Relaxed structures: AgFe2GaTe4

The Fe and Ga atoms of AgFe2GaTe4 were arranged in different patterns on the sites that they share. All patterns used one cell of 16 atoms with 6 of these sites, and the atoms and the lattice relaxed.

AgFe2GaTe4 (Fmm2), spin-polarized, not the ground state, relaxed in PBEsol:
{"group": "Fmm2", "cell": {"a": 8.603, "b": 8.618, "c": 11.923}, "sites": [["Ag", "4a", 0, 0, 0.9999], ["Fe", "8b", 0.25, 0.25, 0.2499], ["Ga", "4a", 0, 0, 0.4999], ["Te", "8c", 0, 0.245, 0.365], ["Te", "8d", 0.2449, 0, 0.6352]]}

AgFe2GaTe4 (C2), spin-polarized, relaxed in PBEsol:
{"group": "C2", "cell": {"a": 8.504, "b": 12.153, "c": 6.019, "beta": 134.93}, "sites": [["Ag", "2a", 0, 0.0002, 0], ["Fe", "2a", 0, 0.5, 0], ["Fe", "2b", 0, 0.2501, 0.5], ["Ga", "2b", 0, 0.75, 0.5], ["Te", "4c", 0.2277, 0.3737, 0.9821], ["Te", "4c", 0.2457, 0.6261, 0.4731]]}
